Relaxed structures: YAlSi2

In YAlSi2, every Y atom was replaced by Sc, Dy or Er. Each began in the structure of YAlSi2, and the atoms and the lattice relaxed within its symmetry.

YAlSi2 (P-3m1), relaxed in PBEsol (our DFT code):
{"group": "P-3m1", "cell": {"a": 4.112, "c": 10.473}, "sites": [["Al", "2d", "1/3", "2/3", 0.4112], ["Si", "2d", "1/3", "2/3", 0.0063], ["Si", "2d", "1/3", "2/3", 0.6542], ["Y", "2c", 0, 0, 0.1781]]}

YAlSi2 (P-3m1), relaxed in PBEsol+U (VASP):
{"group": "P-3m1", "cell": {"a": 4.114, "c": 10.471}, "sites": [["Al", "2d", "1/3", "2/3", 0.4112], ["Si", "2d", "1/3", "2/3", 0.0063], ["Si", "2d", "1/3", "2/3", 0.6543], ["Y", "2c", 0, 0, 0.1781]]}

YAlSi2 (P-3m1), relaxed in OFR2 (VASP):
{"group": "P-3m1", "cell": {"a": 4.11, "c": 10.599}, "sites": [["Al", "2d", "1/3", "2/3", 0.4125], ["Si", "2d", "1/3", "2/3", 0.0072], ["Si", "2d", "1/3", "2/3", 0.6527], ["Y", "2c", 0, 0, 0.1771]]}

YAlSi2 (P-3m1), relaxed in HSE06 (our DFT code):
{"group": "P-3m1", "cell": {"a": 4.103, "c": 10.713}, "sites": [["Al", "2d", "1/3", "2/3", 0.4134], ["Si", "2d", "1/3", "2/3", 0.007], ["Si", "2d", "1/3", "2/3", 0.652], ["Y", "2c", 0, 0, 0.1768]]}

YAlSi2 (P-3m1), relaxed in HISS (our DFT code):
{"group": "P-3m1", "cell": {"a": 4.086, "c": 10.735}, "sites": [["Al", "2d", "1/3", "2/3", 0.4137], ["Si", "2d", "1/3", "2/3", 0.0071], ["Si", "2d", "1/3", "2/3", 0.6515], ["Y", "2c", 0, 0, 0.1762]]}

YAlSi2 (P-3m1), relaxed in LDA (CP2K):
{"group": "P-3m1", "cell": {"a": 4.07, "c": 10.375}, "sites": [["Al", "2d", "1/3", "2/3", 0.4111], ["Si", "2d", "1/3", "2/3", 0.0069], ["Si", "2d", "1/3", "2/3", 0.654], ["Y", "2c", 0, 0, 0.1787]]}

ScAlSi2 (P-3m1), relaxed in PBEsol+U (VASP):
{"group": "P-3m1", "cell": {"a": 4.066, "c": 9.752}, "sites": [["Al", "2d", "1/3", "2/3", 0.4047], ["Sc", "2c", 0, 0, 0.1719], ["Si", "2d", "1/3", "2/3", 0.0063], ["Si", "2d", "1/3", "2/3", 0.6675]]}

ScAlSi2 (P-3m1), relaxed in OFR2 (VASP):
{"group": "P-3m1", "cell": {"a": 4.047, "c": 9.953}, "sites": [["Al", "2d", "1/3", "2/3", 0.4076], ["Sc", "2c", 0, 0, 0.1708], ["Si", "2d", "1/3", "2/3", 0.0083], ["Si", "2d", "1/3", "2/3", 0.665]]}

ScAlSi2 (P-3m1), relaxed in LDA (CP2K):
{"group": "P-3m1", "cell": {"a": 4.016, "c": 9.694}, "sites": [["Al", "2d", "1/3", "2/3", 0.405], ["Sc", "2c", 0, 0, 0.1725], ["Si", "2d", "1/3", "2/3", 0.0069], ["Si", "2d", "1/3", "2/3", 0.6669]]}

ErAlSi2 (P-3m1), spin-polarized, relaxed in r2SCAN (our DFT code):
{"group": "P-3m1", "cell": {"a": 4.088, "c": 10.632}, "sites": [["Al", "2d", "1/3", "2/3", 0.4132], ["Er", "2c", 0, 0, 0.1768], ["Si", "2d", "1/3", "2/3", 0.0098], ["Si", "2d", "1/3", "2/3", 0.6541]]}

ErAlSi2 (P-3m1), spin-polarized, relaxed in HSE06 (our DFT code):
{"group": "P-3m1", "cell": {"a": 4.096, "c": 10.583}, "sites": [["Al", "2d", "1/3", "2/3", 0.4124], ["Er", "2c", 0, 0, 0.1762], ["Si", "2d", "1/3", "2/3", 0.0091], ["Si", "2d", "1/3", "2/3", 0.6542]]}

ErAlSi2 (P-3m1), spin-polarized, relaxed in HISS (our DFT code):
{"group": "P-3m1", "cell": {"a": 4.075, "c": 10.599}, "sites": [["Al", "2d", "1/3", "2/3", 0.4127], ["Er", "2c", 0, 0, 0.1754], ["Si", "2d", "1/3", "2/3", 0.009], ["Si", "2d", "1/3", "2/3", 0.6539]]}

ScAlSi2 (P-3m1), held on the lattice of YAlSi2, relaxed in PBEsol (our DFT code):
{"group": "P-3m1", "cell": {"a": 4.112, "c": 10.473}, "sites": [["Al", "2d", "1/3", "2/3", 0.4099], ["Sc", "2c", 0, 0, 0.1676], ["Si", "2d", "1/3", "2/3", 0.0089], ["Si", "2d", "1/3", "2/3", 0.6642]]}

ScAlSi2 (P-3m1), held on the lattice of YAlSi2, relaxed in r2SCAN (our DFT code):
{"group": "P-3m1", "cell": {"a": 4.116, "c": 10.72}, "sites": [["Al", "2d", "1/3", "2/3", 0.412], ["Sc", "2c", 0, 0, 0.1652], ["Si", "2d", "1/3", "2/3", 0.0092], ["Si", "2d", "1/3", "2/3", 0.66]]}

ScAlSi2 (P-3m1), held on the lattice of YAlSi2, relaxed in OFR2 (VASP):
{"group": "P-3m1", "cell": {"a": 4.11, "c": 10.605}, "sites": [["Al", "2d", "1/3", "2/3", 0.4111], ["Sc", "2c", 0, 0, 0.1658], ["Si", "2d", "1/3", "2/3", 0.0105], ["Si", "2d", "1/3", "2/3", 0.6618]]}

ScAlSi2 (P-3m1), held on the lattice of YAlSi2, relaxed in HSE06 (our DFT code):
{"group": "P-3m1", "cell": {"a": 4.103, "c": 10.716}, "sites": [["Al", "2d", "1/3", "2/3", 0.4108], ["Sc", "2c", 0, 0, 0.1647], ["Si", "2d", "1/3", "2/3", 0.0096], ["Si", "2d", "1/3", "2/3", 0.6611]]}

ScAlSi2 (P-3m1), held on the lattice of YAlSi2, relaxed in HISS (our DFT code):
{"group": "P-3m1", "cell": {"a": 4.086, "c": 10.736}, "sites": [["Al", "2d", "1/3", "2/3", 0.4111], ["Sc", "2c", 0, 0, 0.1638], ["Si", "2d", "1/3", "2/3", 0.0099], ["Si", "2d", "1/3", "2/3", 0.6603]]}
